TiGeN2F2 (Cmmm)

TiGeN2F2 was modelled from SnGeN2F2 (Cmmm; itself made from GeO2 by substitution) by replacing Sn by Ti.

We optimised the atoms and lattice with plane-wave PBEsol in VASP, keeping the symmetry. For comparison we relaxed it with the machine-learned potential PET-MAD-S 1.6.

Computing times, on virtual CPUs of a shared server
Method | k-points | One run
PBEsol (VASP) | 8×8×12 | 2.5 min on 1 CPU
PET-MAD-S 1.6 | n/a | under 1 s on 1 CPU
One run is the wall time to compute the 6-atom cell from scratch, at fixed geometry with those k-points, plus any analysis of its bands, orbitals and charges, which differs between methods.

A machine-learned potential finds that this structure, once disturbed, distorts and gains at least 83 meV per atom.

Orthorhombic, Cmmm (No. 65), with a = 6.054 Å, b = 7.064 Å, c = 3.087 Å
N 4h (0.209, 0, 1/2)
F 4i (0, 0.295, 0)
Ge 2c (0, 1/2, 1/2)
Ti 2a (0, 0, 0)

Ti has 2 F at 2.08 and 4 N at 2.00 Å; Ge has 4 F at 2.12 and 2 N at 1.76 Å.

Property | Method and value
Band gap (eV) | PBEsol gives 0.23
Formation energy (eV/atom) | PBEsol gives −1.429, PET-MAD-S 1.6 gives −1.545
Volume per atom (Å³) | PBEsol gives 11.00, PET-MAD-S 1.6 gives 11.09
Bulk modulus (GPa) | PET-MAD-S 1.6 gives 165
Highest TO phonon at Γ (cm⁻¹) | PBEsol gives 894, PET-MAD-S 1.6 gives 918

At 0 K, PBEsol finds it unstable, with imaginary vibration at the zone centre (down to 342i cm⁻¹).